Relaxed structures: Mg2CdZnSe4

In Mg2CdZnSe4, every Se atom was replaced by S or Te. Each began in the structure of Mg2CdZnSe4, and the atoms and the lattice relaxed within its symmetry.

Mg2CdZnS4 (Pm), relaxed in PBE:
{"group": "Pm", "cell": {"a": 6.567, "b": 4.027, "c": 6.974, "beta": 90.01}, "sites": [["Cd", "1b", 0.4972, 0.5, 0.8317], ["Mg", "1a", 0.5, 0, 0.3354], ["Mg", "1b", 0.0004, 0.5, 0.1696], ["S", "1a", 0.1236, 0, 0.3412], ["S", "1a", 0.642, 0, 0.6584], ["S", "1b", 0.1069, 0.5, 0.825], ["S", "1b", 0.625, 0.5, 0.1755], ["Zn", "1a", 0.0015, 0, 0.6632]]}

Mg2CdZnTe4 (Pm), relaxed in PBE:
{"group": "Pm", "cell": {"a": 7.476, "b": 4.552, "c": 7.908, "beta": 90.06}, "sites": [["Cd", "1b", 0.4963, 0.5, 0.8296], ["Mg", "1a", 0.499, 0, 0.3355], ["Mg", "1b", 0.0002, 0.5, 0.1682], ["Te", "1a", 0.1223, 0, 0.3447], ["Te", "1a", 0.6411, 0, 0.663], ["Te", "1b", 0.113, 0.5, 0.8238], ["Te", "1b", 0.624, 0.5, 0.1691], ["Zn", "1a", 0.0007, 0, 0.6661]]}

Mg2CdZnS4 (Pm), held on the lattice of Mg2CdZnSe4, relaxed in PBE:
{"group": "Pm", "cell": {"a": 6.912, "b": 4.228, "c": 7.324, "beta": 90.03}, "sites": [["Cd", "1b", 0.5004, 0.5, 0.8311], ["Mg", "1a", 0.501, 0, 0.336], ["Mg", "1b", 0.9981, 0.5, 0.1706], ["S", "1a", 0.1226, 0, 0.3416], ["S", "1a", 0.6415, 0, 0.6591], ["S", "1b", 0.1098, 0.5, 0.8247], ["S", "1b", 0.6236, 0.5, 0.175], ["Zn", "1a", 0.9996, 0, 0.6618]]}
